Magnetic moments of LiGd3GeS7 (P63)

The starting structure is that of NaSm3GeS7 (P63), with Sm replaced by Gd, and Na replaced by Li.

Method
VASP relaxed the atoms and the lattice in PBE+U, with PBE PAW potentials (Li_sv, S, Ge_d, Gd), a 520 eV cutoff, Gaussian smearing of 0.05 eV, U = 6 eV on Gd f and 3×3×4 k-points along the computed cell's own vectors. The spins are collinear and spin–orbit coupling is left out, so no moment has an orbital part. An atom's moment is the part within a sphere round it, so the atoms' moments needn't add up to the cell's. In a test, a search of spin orders like the one below ended with antiparallel spins for three in four known antiferromagnets, and with parallel ones for seven in eight ferromagnets.

Computing times, on virtual CPUs of a shared Intel Xeon server
Method | k-points | Work | Runs | Total CPU time
PBE+U (VASP) | 3×3×4 | 1 cell of 24 atoms, relaxed | 6 | 18 h
A total includes any relaxation, mostly from another method's geometry, and further runs for band edges, spin states, other properties or references, whose cells and meshes can differ.

The PBE+U formation energy is against the pure elements, each relaxed by the same method. It includes the fitted corrections of Wang et al. (2021) that the Materials Project uses: −0.503 eV for each S. In a test on known compounds, such values lay typically 0.05 eV per atom from measured enthalpies, and over 0.18 in one case of ten. It doesn't show whether the crystal is stable against other compounds.

Structure
The crystal is hexagonal, P63 (No. 173), with a = 9.938 Å, c = 5.893 Å. These and the sites are of the conventional cell, and the computed one has 24 atoms.

Element | Site | Position | Spin moment in PBE+U (μB)
Li | 2a | 0, 0, 0.4772 | 0.00
S | 2b | 1/3, 2/3, 0.4629 | −0.02
S | 6c | 0.2478, 0.1510, 0.2080 | −0.04
S | 6c | 0.5204, 0.0985, 0.4962 | −0.02
Ge | 2b | 2/3, 1/3, 0.3379 | 0.00
Gd | 6c | 0.1366, 0.3588, 0.2594 | 6.86

Results
Net spin moment of the 24-atom cell: PBE+U gives 42.00 μB
Formation energy: PBE+U gives −1.853 eV/atom
Volume: PBE+U gives 21.00 Å³ per atom

In PBE+U the state given has parallel spins, and a gap at the computed k-points. Its spins started with sizes of 7 μB on Gd. The crystal was first relaxed from a start with parallel spins, and two other patterns of signs were then tried at that geometry. The first state is the one given. The nearest other had antiparallel spins that cancel, and lay within 1 meV per atom of Gd of it, above or below. So small a difference leaves the true order open. The relaxation kept the symmetry of the atoms and their starting spins. Any distortions of under 0.02 Å were then averaged out.